Relaxed structures: In6N3PAs2

In In6N3PAs2, one N atom in 9 (site 2 of 3) was replaced by C or O. All runs used one cell of 36 atoms, in which the atoms and the lattice relaxed.

In6N3PAs2 (Cm), relaxed in r2SCAN:
{"group": "Cm", "cell": {"a": 14.424, "b": 3.875, "c": 9.343, "beta": 105.74}, "sites": [["As", "2a", 0.0189, 0, 0.6372], ["As", "2a", 0.3972, 0, 0.9369], ["In", "2a", 0.0575, 0.5, 0.1512], ["In", "2a", 0.1372, 0.5, 0.7079], ["In", "2a", 0.2226, 0, 0.4391], ["In", "2a", 0.2761, 0, 0.0924], ["In", "2a", 0.3758, 0.5, 0.7512], ["In", "2a", 0.4347, 0.5, 0.3604], ["N", "2a", 0.0709, 0, 0.2784], ["N", "2a", 0.2403, 0.5, 0.5725], ["N", "2a", 0.3463, 0, 0.3278], ["P", "2a", 0.1736, 0.5, 0.9941]]}

In6N3PAs2 (Cm), relaxed in PBEsol:
{"group": "Cm", "cell": {"a": 14.367, "b": 3.856, "c": 9.322, "beta": 105.83}, "sites": [["As", "2a", 0.0194, 0, 0.6374], ["As", "2a", 0.3962, 0, 0.9373], ["In", "2a", 0.0572, 0.5, 0.151], ["In", "2a", 0.1384, 0.5, 0.7078], ["In", "2a", 0.2228, 0, 0.4391], ["In", "2a", 0.2751, 0, 0.0932], ["In", "2a", 0.3762, 0.5, 0.7513], ["In", "2a", 0.4347, 0.5, 0.3601], ["N", "2a", 0.071, 0, 0.2787], ["N", "2a", 0.241, 0.5, 0.5718], ["N", "2a", 0.3464, 0, 0.3284], ["P", "2a", 0.1725, 0.5, 0.9928]]}

In6N3PAs2 (Cm), relaxed in HSE06:
{"group": "Cm", "cell": {"a": 14.405, "b": 3.864, "c": 9.33, "beta": 105.61}, "sites": [["As", "2a", 0.0184, 0, 0.6372], ["As", "2a", 0.3979, 0, 0.9374], ["In", "2a", 0.0581, 0.5, 0.1513], ["In", "2a", 0.1367, 0.5, 0.7076], ["In", "2a", 0.2225, 0, 0.4391], ["In", "2a", 0.2764, 0, 0.0927], ["In", "2a", 0.375, 0.5, 0.751], ["In", "2a", 0.4348, 0.5, 0.3604], ["N", "2a", 0.0711, 0, 0.2784], ["N", "2a", 0.2401, 0.5, 0.573], ["N", "2a", 0.3462, 0, 0.3273], ["P", "2a", 0.174, 0.5, 0.9936]]}

C substituting for N (site 2 of 3) in In6N3PAs2 (Cm), 1 in 9, relaxed in r2SCAN:
36
Lattice="-7.2504 5.699 -0.0113 7.2504 5.699 0.0113 2.5124 0 -9.1217" pbc="T T T"
In 6.272 3.799 -8.276
In -0.939 5.705 -8.268
In 6.311 7.592 -8.257
In 3.009 1.914 -7.713
In 3.009 5.684 -7.713
In 3 9.498 -7.733
C 2.846 3.799 -6.55
N -4.393 5.68 -6.584
N 2.857 7.618 -6.572
N -0.535 9.498 -6.174
N -0.575 1.89 -6.144
N -0.575 5.709 -6.144
In 7.917 5.693 -5.852
In 0.666 7.604 -5.863
In 0.69 3.799 -5.841
In 4.608 3.799 -5.131
In -2.618 5.702 -5.122
In 4.633 7.596 -5.11
N -2.707 3.799 -3.87
N 4.559 5.708 -3.857
N -2.691 7.589 -3.869
As -6.098 5.708 -3.364
As 1.152 7.589 -3.353
As 1.103 3.799 -3.31
In 2.731 1.916 -2.66
In 2.731 5.683 -2.66
In 2.716 9.498 -2.649
In -1.22 3.799 -2.254
In 6.063 5.704 -2.292
In -1.188 7.594 -2.303
As -1.294 1.872 -0.527
As -1.294 5.727 -0.527
As -1.311 9.498 -0.539
P -4.712 3.799 -0.089
P 2.523 5.718 -0.106
P -4.728 7.58 -0.117

C substituting for N (site 2 of 3) in In6N3PAs2 (Cm), 1 in 9, relaxed in PBEsol:
36
Lattice="-7.2222 5.6637 -0.0079 7.2222 5.6637 0.0079 2.5068 0 -9.1036" pbc="T T T"
In 6.235 3.776 -8.259
In -0.941 5.674 -8.247
In 6.281 7.541 -8.239
In 3 1.902 -7.692
In 3 5.65 -7.692
In 2.991 9.44 -7.72
N -4.37 5.644 -6.563
N 2.852 7.571 -6.555
C 2.84 3.776 -6.533
N -0.537 9.44 -6.16
N -0.57 1.88 -6.129
N -0.57 5.672 -6.129
In 0.666 7.558 -5.855
In 0.69 3.776 -5.836
In 7.888 5.657 -5.847
In 4.595 3.776 -5.123
In -2.601 5.665 -5.108
In 4.621 7.55 -5.1
N -2.684 3.776 -3.863
N 4.552 5.671 -3.858
N -2.671 7.544 -3.866
As -6.07 5.671 -3.357
As 1.098 3.776 -3.309
As 1.152 7.544 -3.349
In 2.735 1.907 -2.658
In 2.735 5.645 -2.658
In 2.723 9.44 -2.643
In 6.044 5.666 -2.29
In -1.178 7.549 -2.298
In -1.212 3.776 -2.24
As -1.293 1.855 -0.516
As -1.293 5.697 -0.516
As -1.317 9.44 -0.529
P -4.701 3.776 -0.095
P 2.496 5.683 -0.119
P -4.726 7.532 -0.127

C substituting for N (site 2 of 3) in In6N3PAs2 (Cm), 1 in 9, relaxed in HSE06:
36
Lattice="-7.2346 5.7121 -0.016 7.2346 5.7121 0.016 2.5009 0 -9.0763" pbc="T T T"
In 6.255 3.808 -8.234
In -0.938 5.718 -8.229
In 6.297 7.61 -8.213
In 3 1.917 -7.679
In 3 5.699 -7.679
In 2.99 9.52 -7.697
N -4.387 5.692 -6.561
C 2.835 3.808 -6.528
N 2.847 7.636 -6.545
N -0.574 1.892 -6.113
N -0.574 5.724 -6.113
N -0.533 9.52 -6.145
In 0.688 3.808 -5.809
In 7.895 5.705 -5.813
In 0.66 7.623 -5.829
In 4.59 3.808 -5.106
In -2.617 5.715 -5.099
In 4.618 7.613 -5.083
N -2.709 3.808 -3.853
N -2.695 7.605 -3.852
N 4.54 5.723 -3.836
As 1.101 3.808 -3.283
As -6.09 5.717 -3.34
As 1.145 7.612 -3.324
In 2.713 1.917 -2.65
In 2.713 5.699 -2.65
In 2.703 9.52 -2.635
In 6.034 5.716 -2.273
In -1.2 7.612 -2.289
In -1.229 3.808 -2.243
As -1.288 1.878 -0.531
As -1.288 5.738 -0.531
As -1.305 9.52 -0.542
P -4.689 3.808 -0.089
P 2.531 5.732 -0.103
P -4.704 7.596 -0.119

O substituting for N (site 2 of 3) in In6N3PAs2 (Cm), 1 in 9, relaxed in r2SCAN:
36
Lattice="-7.2883 5.8499 -0.0557 7.2883 5.8499 0.0557 2.4708 0 -8.9558" pbc="T T T"
In -1.078 5.876 -8.174
In 6.21 7.774 -8.118
In 6.301 3.9 -8.023
In 2.859 1.916 -7.681
In 2.859 5.884 -7.681
In 2.925 9.75 -7.557
O 2.401 3.9 -6.775
N -4.461 5.892 -6.506
N 2.827 7.757 -6.45
N -0.608 1.921 -6.061
N -0.608 5.879 -6.061
N -0.423 9.75 -5.992
In 0.449 3.9 -5.819
In 7.976 5.904 -5.653
In 0.688 7.746 -5.709
In -2.665 5.883 -5.055
In 4.623 7.767 -5
In 5.046 3.9 -4.71
N -2.73 3.9 -3.895
N -2.68 7.806 -3.796
N 4.608 5.844 -3.741
As 1.206 3.9 -3.369
As -6.08 5.86 -3.264
As 1.208 7.79 -3.209
In 2.717 1.984 -2.595
In 2.717 5.816 -2.595
In 2.732 9.75 -2.61
In -1.171 3.9 -2.333
In -1.162 7.786 -2.171
In 6.127 5.864 -2.115
As -1.396 1.993 -0.615
As -1.396 5.807 -0.615
As -1.317 9.75 -0.527
P -4.755 3.9 -0.069
P -4.749 7.862 -0.054
P 2.539 5.787 0.002

O substituting for N (site 2 of 3) in In6N3PAs2 (Cm), 1 in 9, relaxed in PBEsol:
36
Lattice="-7.2133 5.8364 -0.0003 7.2133 5.8364 0.0003 2.5131 0 -8.9157" pbc="T T T"
In 6.273 3.891 -8.062
In -0.988 5.84 -8.104
In 6.226 7.779 -8.103
In 2.945 1.872 -7.598
In 2.945 5.909 -7.598
In 2.944 9.727 -7.55
O 2.774 3.891 -6.479
N -4.376 5.835 -6.418
N 2.838 7.783 -6.418
N -0.529 1.938 -5.998
N -0.529 5.843 -5.998
N -0.486 9.727 -5.965
In 0.565 3.891 -5.723
In 7.889 5.847 -5.689
In 0.676 7.771 -5.689
In -2.592 5.844 -5
In 4.622 7.775 -4.999
In 4.724 3.891 -4.943
N -2.661 3.891 -3.836
N 4.56 5.836 -3.818
N -2.654 7.782 -3.819
As 1.227 3.891 -3.27
As -6.013 5.834 -3.203
As 1.2 7.784 -3.203
In 2.724 1.942 -2.616
In 2.724 5.84 -2.616
In 2.732 9.727 -2.62
In -1.142 3.891 -2.252
In 6.05 5.839 -2.196
In -1.164 7.779 -2.196
As -1.35 1.966 -0.574
As -1.35 5.816 -0.574
As -1.33 9.727 -0.556
P -4.718 3.891 -0.053
P 2.519 5.808 -0.042
P -4.694 7.811 -0.042

O substituting for N (site 2 of 3) in In6N3PAs2 (Cm), 1 in 9, relaxed in HSE06:
36
Lattice="-7.2826 5.8303 -0.0652 7.2826 5.8303 0.0652 2.4572 0 -8.9591" pbc="T T T"
In -1.089 5.858 -8.18
In 6.194 7.747 -8.114
In 6.283 3.887 -8.014
In 2.846 1.906 -7.689
In 2.846 5.867 -7.689
In 2.918 9.717 -7.561
O 2.377 3.887 -6.796
N -4.464 5.874 -6.518
N 2.818 7.73 -6.452
N -0.618 1.914 -6.074
N -0.618 5.859 -6.074
N -0.43 9.717 -5.999
In 0.442 3.887 -5.832
In 0.686 7.714 -5.713
In 7.969 5.89 -5.648
In -2.667 5.862 -5.065
In 4.615 7.742 -5
In 5.088 3.887 -4.66
N -2.735 3.887 -3.897
N -2.682 7.786 -3.795
N 4.601 5.819 -3.73
As 1.195 3.887 -3.382
As -6.089 5.843 -3.277
As 1.193 7.761 -3.212
In 2.707 1.982 -2.596
In 2.707 5.792 -2.596
In 2.72 9.717 -2.613
In -1.178 3.887 -2.345
In -1.172 7.752 -2.161
In 6.111 5.852 -2.096
As -1.395 1.998 -0.611
As -1.395 5.776 -0.611
As -1.317 9.717 -0.519
P -4.749 3.887 -0.082
P -4.743 7.837 -0.066
P 2.539 5.767 -0.001
